Relaxed structures: BaAu2Bi4

The amount of Mg in BaAu2Bi4 was varied, by putting it in place of one Bi atom in cells of 28 and 14 atoms. In each cell the atoms and the lattice relaxed.

BaAu2Bi4 (P42/mnm), relaxed in PBEsol (VASP):
{"group": "P4_2/mnm", "cell": {"a": 9.42, "c": 4.553}, "sites": [["Au", "4f", 0.2142, 0.7858, 0.5], ["Ba", "2a", 0, 0, 0], ["Bi", "8i", 0.0803, 0.3164, 0.5]]}

Mg substituting for Bi in BaAu2Bi4 (P42/mnm), 6.25% Mg, relaxed in r2SCAN (VASP):
28
Lattice="0 0 9.3215 9.5103 -0.0032 0 -0.0035 9.3592 0" pbc="T T T"
Ba 0.06 0.004 0
Bi 5.442 1.66 0
Au 2.745 2.911 0
Bi 7.722 3.893 0
Mg 1.626 5.426 0
Au 6.83 6.739 0
Bi 3.875 7.452 0
Au 2.05 7.259 2.229
Bi 2.996 0.779 2.348
Au 7.484 2.008 2.306
Bi 0.831 3.027 2.283
Ba 4.751 4.674 2.328
Bi 8.811 6.389 2.276
Bi 6.573 8.59 2.323
Ba 9.505 0.025 4.661
Bi 5.523 1.749 4.661
Au 2.678 2.65 4.661
Bi 7.749 3.905 4.661
Bi 1.757 5.472 4.661
Au 6.668 6.597 4.661
Bi 3.924 7.687 4.661
Bi 2.996 0.779 6.973
Au 7.484 2.008 7.015
Bi 0.831 3.027 7.039
Ba 4.751 4.674 6.994
Bi 8.811 6.389 7.045
Bi 6.573 8.59 6.998
Au 2.05 7.259 7.093

Mg substituting for Bi in BaAu2Bi4 (P42/mnm), 6.25% Mg, relaxed in PBEsol (VASP):
28
Lattice="0 0 9.1687 9.3671 -0.0303 0 -0.0302 9.291 0" pbc="T T T"
Bi 5.391 1.638 0
Au 2.71 2.825 0
Bi 7.669 3.888 0
Mg 1.58 5.36 0
Au 6.681 6.663 0
Bi 3.815 7.428 0
Ba 0.013 9.28 0
Bi 0.804 3.011 2.242
Au 1.994 7.197 2.22
Bi 2.967 0.735 2.288
Au 7.37 1.988 2.274
Ba 4.672 4.624 2.293
Bi 8.622 6.305 2.262
Bi 6.379 8.534 2.281
Ba 9.352 0 4.584
Bi 5.431 1.699 4.584
Au 2.633 2.603 4.584
Bi 7.666 3.879 4.584
Bi 1.68 5.39 4.584
Au 6.614 6.593 4.584
Bi 3.866 7.619 4.584
Bi 2.967 0.735 6.881
Au 7.37 1.988 6.894
Bi 0.804 3.011 6.927
Ba 4.672 4.624 6.875
Bi 8.622 6.305 6.906
Au 1.994 7.197 6.949
Bi 6.379 8.534 6.888

Mg substituting for Bi in BaAu2Bi4 (P42/mnm), 12.5% Mg, relaxed in r2SCAN (VASP):
14
Lattice="0 0 4.6697 9.174 -0.1612 0 -0.1533 9.5764 0" pbc="T T T"
Ba 0.036 0.074 0
Bi 5.439 1.776 0
Au 2.69 2.644 0
Bi 7.596 4.165 0
Mg 1.437 5.204 0
Au 6.238 6.913 0
Bi 3.383 7.494 0
Bi 2.93 0.616 2.335
Au 7.334 2.141 2.335
Bi 0.952 3.097 2.335
Ba 4.609 4.708 2.335
Bi 8.134 6.572 2.335
Au 1.808 6.84 2.335
Bi 6.049 8.953 2.335

Mg substituting for Bi in BaAu2Bi4 (P42/mnm), 12.5% Mg, relaxed in PBEsol (VASP):
14
Lattice="0 0 4.6075 9.2577 -0.1436 0 -0.1422 9.2418 0" pbc="T T T"
Ba 0.02 0.053 0
Bi 5.325 1.604 0
Au 2.641 2.678 0
Bi 7.611 3.864 0
Mg 1.448 5.223 0
Au 6.429 6.561 0
Bi 3.59 7.379 0
Bi 2.948 0.63 2.304
Au 7.292 1.978 2.304
Bi 0.86 3.024 2.304
Ba 4.613 4.543 2.304
Bi 8.393 6.213 2.304
Au 1.898 6.914 2.304
Bi 6.183 8.472 2.304
